Hexagonal MoAu7 from first principles

This crystal was derived from MoNi7 (P-6m2) by replacing Ni by Co, then replacing Co by Au.

Method
We optimised the atoms and lattice with plane-wave PBEsol in our DFT code, keeping the symmetry. For comparison we relaxed it with the hybrid HSE06 (our DFT code), the machine-learned potential PET-OMat-S and r2SCAN (our DFT code).

Computing times, on virtual CPUs of a shared AMD EPYC server
Method | k-points | One run
PBEsol (our DFT code) | 9×9×9 | 66 s on 1 CPU
r2SCAN (our DFT code) | 9×9×9 | 59 s on 1 CPU
v2-sregTM (VASP) | 9×9×9 | not given
HSE12s (our DFT code) | 7×7×7 | 80 s on 8 CPUs
HSE06 (our DFT code) | 7×7×7 | 66 s on 8 CPUs
PET-OMat-S | n/a | under 1 s on 1 CPU
One run is the wall time to compute the 8-atom cell from scratch, at fixed geometry with those k-points, plus any analysis of its bands, orbitals and charges, which differs between methods.

HSE06 tends to make a metal's bands too wide and its moments too large, so a GGA is often nearer to measurement. The density of states is a broadened average over interpolated bands, and can be 20% or more from the value at the Fermi level itself.

Structure
data_MoAu7
_symmetry_space_group_name_H-M 'P-6m2'
_symmetry_Int_Tables_number 187
_cell_length_a 5.755
_cell_length_b 5.755
_cell_length_c 4.69
_cell_angle_alpha 90
_cell_angle_beta 90
_cell_angle_gamma 120
loop_
_atom_site_label
_atom_site_fract_x
_atom_site_fract_y
_atom_site_fract_z
Au1 0 0 0.5
Au2 0.1695 0.339 0
Au3 0.5053 0.0105 0.5
Mo1 0.6667 0.3333 0

Stability
At 0 K, PBEsol finds no imaginary vibration at the zone centre. In PBEsol it is unstable against its elements.

Properties
Property | PBEsol | HSE06 | PET-OMat-S | r2SCAN
Formation energy (eV/atom) | 0.204 | 0.297 | 0.195 | 0.236
Volume per atom (Å³) | 16.82 | 17.24 | 17.81 | 17.30
Bulk modulus (GPa) | 185 | 163 | 135 | 165
Density of states at E_F (states/eV per atom) | 0.64 | 0.43 | n/a | 0.58
Shear modulus (GPa) | 39 | 39 | 28 | 34
Debye temperature from elasticity (K) | 193 | 193 | 166 | 181
Highest phonon at Γ (cm⁻¹) | 182 | 178 | 174 | 175

It has no band gap in PBEsol, and the states at the Fermi level are mainly Mo d and Au d. It has none in HSE12s or HSE06 either.